Relaxed structures: CuRu11Ir15Co9

A second Cu atom was put on Ru sites at different distances from the first, in Cu-doped Ru4Ir5Co3. All runs used one cell of 36 atoms, in which the atoms and the lattice relaxed.

CuRu11Ir15Co9 (P31m), spin-polarized, relaxed in r2SCAN:
{"group": "P31m", "cell": {"a": 4.654, "c": 25.41}, "sites": [["Co", "1a", 0, 0, 0.9578], ["Co", "2b", "1/3", "2/3", 0.9576], ["Co", "3c", 0, 0.6665, 0.7143], ["Co", "3c", 0, 0.6728, 0.2043], ["Cu", "1a", 0, 0, 0.1249], ["Ir", "1a", 0, 0, 0.457], ["Ir", "1a", 0, 0, 0.6336], ["Ir", "2b", "1/3", "2/3", 0.4572], ["Ir", "2b", "1/3", "2/3", 0.6335], ["Ir", "3c", 0, 0.6664, 0.3684], ["Ir", "3c", 0, 0.667, 0.5448], ["Ir", "3c", 0, 0.6699, 0.0388], ["Ru", "1a", 0, 0, 0.2845], ["Ru", "1a", 0, 0, 0.7952], ["Ru", "2b", "1/3", "2/3", 0.1245], ["Ru", "2b", "1/3", "2/3", 0.2834], ["Ru", "2b", "1/3", "2/3", 0.795], ["Ru", "3c", 0, 0.6667, 0.8775]]}

CuRu11Ir15Co9 (P31m), spin-polarized, relaxed in PBEsol:
{"group": "P31m", "cell": {"a": 4.63, "c": 25.173}, "sites": [["Co", "1a", 0, 0, 0.9578], ["Co", "2b", "1/3", "2/3", 0.9576], ["Co", "3c", 0, 0.6664, 0.7151], ["Co", "3c", 0, 0.6691, 0.2039], ["Cu", "1a", 0, 0, 0.1251], ["Ir", "1a", 0, 0, 0.4571], ["Ir", "1a", 0, 0, 0.6344], ["Ir", "2b", "1/3", "2/3", 0.4571], ["Ir", "2b", "1/3", "2/3", 0.6344], ["Ir", "3c", 0, 0.6667, 0.3678], ["Ir", "3c", 0, 0.6671, 0.5456], ["Ir", "3c", 0, 0.6706, 0.0385], ["Ru", "1a", 0, 0, 0.2822], ["Ru", "1a", 0, 0, 0.7949], ["Ru", "2b", "1/3", "2/3", 0.1243], ["Ru", "2b", "1/3", "2/3", 0.2825], ["Ru", "2b", "1/3", "2/3", 0.795], ["Ru", "3c", 0, 0.6667, 0.8781]]}

Cu2Ru10Ir15Co9 (P31m), close pair, spin-polarized, relaxed in r2SCAN:
{"group": "P31m", "cell": {"a": 4.657, "c": 25.344}, "sites": [["Co", "1a", 0, 0, 0.0415], ["Co", "2b", "1/3", "2/3", 0.0415], ["Co", "3c", 0, 0.3331, 0.2854], ["Co", "3c", 0, 0.3366, 0.7964], ["Cu", "2b", "1/3", "2/3", 0.8756], ["Ir", "1a", 0, 0, 0.3664], ["Ir", "1a", 0, 0, 0.5431], ["Ir", "2b", "1/3", "2/3", 0.3663], ["Ir", "2b", "1/3", "2/3", 0.5431], ["Ir", "3c", 0, 0.3335, 0.6321], ["Ir", "3c", 0, 0.3337, 0.4553], ["Ir", "3c", 0, 0.3355, 0.961], ["Ru", "1a", 0, 0, 0.2047], ["Ru", "1a", 0, 0, 0.7174], ["Ru", "1a", 0, 0, 0.8742], ["Ru", "2b", "1/3", "2/3", 0.2046], ["Ru", "2b", "1/3", "2/3", 0.7166], ["Ru", "3c", 0, 0.3338, 0.1221]]}

Cu2Ru10Ir15Co9 (P31m), close pair, spin-polarized, relaxed in PBEsol:
{"group": "P31m", "cell": {"a": 4.633, "c": 25.111}, "sites": [["Co", "1a", 0, 0, 0.9584], ["Co", "2b", "1/3", "2/3", 0.9585], ["Co", "3c", 0, 0.6652, 0.203], ["Co", "3c", 0, 0.6671, 0.7153], ["Cu", "2b", "1/3", "2/3", 0.1244], ["Ir", "1a", 0, 0, 0.4568], ["Ir", "1a", 0, 0, 0.6344], ["Ir", "2b", "1/3", "2/3", 0.4568], ["Ir", "2b", "1/3", "2/3", 0.6344], ["Ir", "3c", 0, 0.666, 0.039], ["Ir", "3c", 0, 0.6666, 0.3672], ["Ir", "3c", 0, 0.6666, 0.5454], ["Ru", "1a", 0, 0, 0.1251], ["Ru", "1a", 0, 0, 0.2816], ["Ru", "1a", 0, 0, 0.7954], ["Ru", "2b", "1/3", "2/3", 0.2818], ["Ru", "2b", "1/3", "2/3", 0.7953], ["Ru", "3c", 0, 0.6666, 0.8787]]}

Cu2Ru10Ir15Co9 (P31m), middle pair, spin-polarized, relaxed in r2SCAN:
{"group": "P31m", "cell": {"a": 4.644, "c": 25.446}, "sites": [["Co", "1a", 0, 0, 0.958], ["Co", "2b", "1/3", "2/3", 0.9574], ["Co", "3c", 0, 0.6665, 0.7143], ["Co", "3c", 0, 0.6811, 0.204], ["Cu", "1a", 0, 0, 0.124], ["Cu", "1a", 0, 0, 0.284], ["Ir", "1a", 0, 0, 0.4566], ["Ir", "1a", 0, 0, 0.6338], ["Ir", "2b", "1/3", "2/3", 0.4572], ["Ir", "2b", "1/3", "2/3", 0.6336], ["Ir", "3c", 0, 0.6661, 0.545], ["Ir", "3c", 0, 0.6689, 0.0389], ["Ir", "3c", 0, 0.6693, 0.3688], ["Ru", "1a", 0, 0, 0.7954], ["Ru", "2b", "1/3", "2/3", 0.125], ["Ru", "2b", "1/3", "2/3", 0.2831], ["Ru", "2b", "1/3", "2/3", 0.7951], ["Ru", "3c", 0, 0.6669, 0.8776]]}

Cu2Ru10Ir15Co9 (P31m), middle pair, spin-polarized, relaxed in PBEsol:
{"group": "P31m", "cell": {"a": 4.62, "c": 25.213}, "sites": [["Co", "1a", 0, 0, 0.0421], ["Co", "2b", "1/3", "2/3", 0.0427], ["Co", "3c", 0, 0.3223, 0.7965], ["Co", "3c", 0, 0.3337, 0.2849], ["Cu", "1a", 0, 0, 0.7174], ["Cu", "1a", 0, 0, 0.8758], ["Ir", "1a", 0, 0, 0.3652], ["Ir", "1a", 0, 0, 0.5433], ["Ir", "2b", "1/3", "2/3", 0.3656], ["Ir", "2b", "1/3", "2/3", 0.5428], ["Ir", "3c", 0, 0.3304, 0.9616], ["Ir", "3c", 0, 0.3309, 0.6316], ["Ir", "3c", 0, 0.3335, 0.4542], ["Ru", "1a", 0, 0, 0.2051], ["Ru", "2b", "1/3", "2/3", 0.2051], ["Ru", "2b", "1/3", "2/3", 0.7174], ["Ru", "2b", "1/3", "2/3", 0.8757], ["Ru", "3c", 0, 0.3332, 0.122]]}

Cu2Ru10Ir15Co9 (P3), far pair, spin-polarized, relaxed in r2SCAN:
{"group": "P3", "cell": {"a": 4.642, "c": 25.473}, "sites": [["Co", "1a", 0, 0, 0.0423], ["Co", "1b", "1/3", "2/3", 0.0428], ["Co", "1c", "2/3", "1/3", 0.0425], ["Co", "3d", 0.0004, 0.3334, 0.2856], ["Co", "3d", 0.3334, 0.0075, 0.7958], ["Cu", "1a", 0, 0, 0.875], ["Cu", "1c", "2/3", "1/3", 0.7168], ["Ir", "1a", 0, 0, 0.3662], ["Ir", "1a", 0, 0, 0.5428], ["Ir", "1b", "1/3", "2/3", 0.3664], ["Ir", "1b", "1/3", "2/3", 0.5425], ["Ir", "1c", "2/3", "1/3", 0.3662], ["Ir", "1c", "2/3", "1/3", 0.5432], ["Ir", "3d", 0.0007, 0.3332, 0.4549], ["Ir", "3d", 0.0015, 0.3311, 0.9614], ["Ir", "3d", 0.3371, 0.0021, 0.6309], ["Ru", "1a", 0, 0, 0.2049], ["Ru", "1a", 0, 0, 0.7157], ["Ru", "1b", "1/3", "2/3", 0.2052], ["Ru", "1b", "1/3", "2/3", 0.7168], ["Ru", "1b", "1/3", "2/3", 0.8752], ["Ru", "1c", "2/3", "1/3", 0.2049], ["Ru", "1c", "2/3", "1/3", 0.8764], ["Ru", "3d", 0.3333, 0, 0.1227]]}

Cu2Ru10Ir15Co9 (P3), far pair, spin-polarized, relaxed in PBEsol:
{"group": "P3", "cell": {"a": 4.62, "c": 25.19}, "sites": [["Co", "1a", 0, 0, 0.0421], ["Co", "1b", "1/3", "2/3", 0.0423], ["Co", "1c", "2/3", "1/3", 0.0423], ["Co", "3d", 0.0002, 0.3328, 0.7965], ["Co", "3d", 0.0003, 0.3335, 0.2849], ["Cu", "1a", 0, 0, 0.8749], ["Cu", "1c", "2/3", "1/3", 0.7184], ["Ir", "1a", 0, 0, 0.3657], ["Ir", "1a", 0, 0, 0.543], ["Ir", "1b", "1/3", "2/3", 0.3656], ["Ir", "1b", "1/3", "2/3", 0.543], ["Ir", "1c", "2/3", "1/3", 0.3654], ["Ir", "1c", "2/3", "1/3", 0.5434], ["Ir", "3d", 0.0004, 0.33, 0.9613], ["Ir", "3d", 0.0005, 0.3335, 0.4543], ["Ir", "3d", 0.3364, 0.0027, 0.632], ["Ru", "1a", 0, 0, 0.2049], ["Ru", "1a", 0, 0, 0.718], ["Ru", "1b", "1/3", "2/3", 0.205], ["Ru", "1b", "1/3", "2/3", 0.7178], ["Ru", "1b", "1/3", "2/3", 0.8754], ["Ru", "1c", "2/3", "1/3", 0.205], ["Ru", "1c", "2/3", "1/3", 0.8751], ["Ru", "3d", 0.3335, 0, 0.1218]]}

Ru4Ir5Co3 (P3m1), spin-polarized, relaxed in r2SCAN:
{"group": "P3m1", "cell": {"a": 2.692, "c": 25.368}, "sites": [["Co", "1b", "1/3", "2/3", 0.9577], ["Co", "1c", "2/3", "1/3", 0.2043], ["Co", "1c", "2/3", "1/3", 0.7143], ["Ir", "1b", "1/3", "2/3", 0.4571], ["Ir", "1b", "1/3", "2/3", 0.6335], ["Ir", "1c", "2/3", "1/3", 0.0393], ["Ir", "1c", "2/3", "1/3", 0.3684], ["Ir", "1c", "2/3", "1/3", 0.5447], ["Ru", "1b", "1/3", "2/3", 0.1244], ["Ru", "1b", "1/3", "2/3", 0.2838], ["Ru", "1b", "1/3", "2/3", 0.7951], ["Ru", "1c", "2/3", "1/3", 0.8776]]}
